Relaxed structures: CaAu

In CaAu, every Au atom was replaced by Cu or Ag. Each began in the structure of CaAu, and the atoms and the lattice relaxed within its symmetry.

CaAu (Cmcm), relaxed in LDA (GPAW):
{"group": "Cmcm", "cell": {"a": 3.91, "b": 10.809, "c": 4.471}, "sites": [["Au", "4c", 0, 0.4188, 0.75], ["Ca", "4c", 0, 0.1403, 0.75]]}

CaAu (Cmcm), relaxed in r2SCAN-L (VASP):
{"group": "Cmcm", "cell": {"a": 4.017, "b": 11.099, "c": 4.559}, "sites": [["Au", "4c", 0, 0.4168, 0.75], ["Ca", "4c", 0, 0.1398, 0.75]]}

CaAu (Cmcm), relaxed in r2SCAN+SOC (our DFT code):
{"group": "Cmcm", "cell": {"a": 4.038, "b": 10.982, "c": 4.52}, "sites": [["Au", "4c", 0, 0.4205, 0.75], ["Ca", "4c", 0, 0.1405, 0.75]]}

CaAu (Cmcm), relaxed in HSE06 (our DFT code):
{"group": "Cmcm", "cell": {"a": 3.992, "b": 11.283, "c": 4.595}, "sites": [["Au", "4c", 0, 0.4206, 0.75], ["Ca", "4c", 0, 0.1406, 0.75]]}

CaCu (Cmcm), relaxed in r2SCAN (our DFT code):
{"group": "Cmcm", "cell": {"a": 4.141, "b": 10.737, "c": 4.241}, "sites": [["Ca", "4c", 0, 0.1418, 0.75], ["Cu", "4c", 0, 0.4425, 0.75]]}

CaCu (Cmcm), relaxed in r2SCAN-L (VASP):
{"group": "Cmcm", "cell": {"a": 4.119, "b": 10.754, "c": 4.255}, "sites": [["Ca", "4c", 0, 0.1417, 0.75], ["Cu", "4c", 0, 0.4394, 0.75]]}

CaCu (Cmcm), relaxed in r2SCAN+SOC (our DFT code):
{"group": "Cmcm", "cell": {"a": 4.143, "b": 10.735, "c": 4.239}, "sites": [["Ca", "4c", 0, 0.1419, 0.75], ["Cu", "4c", 0, 0.4425, 0.75]]}

CaCu (Cmcm), relaxed in LDA (SIESTA):
{"group": "Cmcm", "cell": {"a": 3.977, "b": 10.44, "c": 4.125}, "sites": [["Ca", "4c", 0, 0.1431, 0.75], ["Cu", "4c", 0, 0.4398, 0.75]]}

CaAg (Cmcm), relaxed in LDA (GPAW):
{"group": "Cmcm", "cell": {"a": 3.998, "b": 10.944, "c": 4.499}, "sites": [["Ag", "4c", 0, 0.426, 0.75], ["Ca", "4c", 0, 0.1417, 0.75]]}

CaAg (Cmcm), relaxed in r2SCAN-L (VASP):
{"group": "Cmcm", "cell": {"a": 4.108, "b": 11.307, "c": 4.626}, "sites": [["Ag", "4c", 0, 0.4249, 0.75], ["Ca", "4c", 0, 0.1418, 0.75]]}

CaAg (Cmcm), relaxed in r2SCAN+SOC (our DFT code):
{"group": "Cmcm", "cell": {"a": 4.131, "b": 11.258, "c": 4.61}, "sites": [["Ag", "4c", 0, 0.4267, 0.75], ["Ca", "4c", 0, 0.1416, 0.75]]}

CaCu (Cmcm), held on the lattice of CaAu, relaxed in r2SCAN (our DFT code):
{"group": "Cmcm", "cell": {"a": 4.036, "b": 11.039, "c": 4.534}, "sites": [["Ca", "4c", 0, 0.1396, 0.75], ["Cu", "4c", 0, 0.4447, 0.75]]}

CaCu (Cmcm), held on the lattice of CaAu, relaxed in PBEsol (our DFT code):
{"group": "Cmcm", "cell": {"a": 3.982, "b": 10.94, "c": 4.507}, "sites": [["Ca", "4c", 0, 0.1397, 0.75], ["Cu", "4c", 0, 0.4437, 0.75]]}

CaCu (Cmcm), held on the lattice of CaAu, relaxed in r2SCAN-L (VASP):
{"group": "Cmcm", "cell": {"a": 4.021, "b": 11.08, "c": 4.564}, "sites": [["Ca", "4c", 0, 0.1394, 0.75], ["Cu", "4c", 0, 0.4415, 0.75]]}

CaCu (Cmcm), held on the lattice of CaAu, relaxed in r2SCAN+SOC (our DFT code):
{"group": "Cmcm", "cell": {"a": 4.038, "b": 10.981, "c": 4.52}, "sites": [["Ca", "4c", 0, 0.1399, 0.75], ["Cu", "4c", 0, 0.4445, 0.75]]}

CaCu (Cmcm), held on the lattice of CaAu, relaxed in HSE06 (our DFT code):
{"group": "Cmcm", "cell": {"a": 3.992, "b": 11.284, "c": 4.595}, "sites": [["Ca", "4c", 0, 0.1399, 0.75], ["Cu", "4c", 0, 0.4406, 0.75]]}

CaCu (Cmcm), held on the lattice of CaAu, relaxed in LDA (SIESTA):
{"group": "Cmcm", "cell": {"a": 3.873, "b": 10.815, "c": 4.465}, "sites": [["Ca", "4c", 0, 0.1407, 0.75], ["Cu", "4c", 0, 0.4441, 0.75]]}
